Crystal record: MnCoPd3Pt3 (Pmm2)

This crystal was built from MnCoPd3Ni3 (Pmm2; itself made from Ni3Fe by substitution) by replacing Ni by Pt.

The geometry is from PBE (VASP, 500 eV cutoff) under symmetry constraints. Single-point runs followed with r2SCAN (VASP). Values from the machine-learned potential SevenNet-l3i5 follow a separate relaxation.

Computing times, on virtual CPUs of a shared server
Method | k-points | One run
PBE (VASP) | 9×9×5 | 3.9 min on 6 CPUs
r2SCAN (VASP) | 9×9×5 | 8.5 min on 12 CPUs
SevenNet-l3i5 | n/a | under 1 s on 1 CPU
One run is the wall time to compute the 8-atom cell from scratch, at fixed geometry with those k-points, plus any analysis of its bands, orbitals and charges, which differs between methods.

The formation energy's elemental references include antiferromagnetic fcc Mn. Bulk MnCoPd3Pt3 was computed with parallel spins. At its relaxed geometry under PBE, one antiparallel start ends about 105 meV per magnetic atom higher, and no other order was tried.

Property | PBE | SevenNet-l3i5 | r2SCAN
Formation energy (eV/atom) | −0.152 | −0.167 | n/a
Spin moment per atom (μB) | 0.97 | n/a | 1.03
Volume per atom (Å³) | 14.82 | 14.98 | n/a
Bulk modulus (GPa) | n/a | 190 | n/a

It has no band gap in PBE, and the states at the Fermi level are mainly Pd d, Pt d and Co d.

At 0 K, SevenNet-l3i5 finds no imaginary vibration in a supercell of 32 atoms.

The crystal is orthorhombic (Pmm2). Its primitive cell in JSON:
{"lattice_angstrom": [[3.8943, 0.0, 0.0], [0.0, 3.8941, 0.0], [0.0, 0.0, 7.819]], "species": ["Mn", "Co", "Pt", "Pt", "Pt", "Pd", "Pd", "Pd"], "fractional": [[0.0, 0.0, 0.0], [0.0, 0.0, 0.4992], [0.5, 0.0, 0.2545], [0.0, 0.5, 0.2538], [0.0, 0.5, 0.7459], [0.5, 0.5, 0.9994], [0.5, 0.5, 0.5007], [0.5, 0.0, 0.7465]]}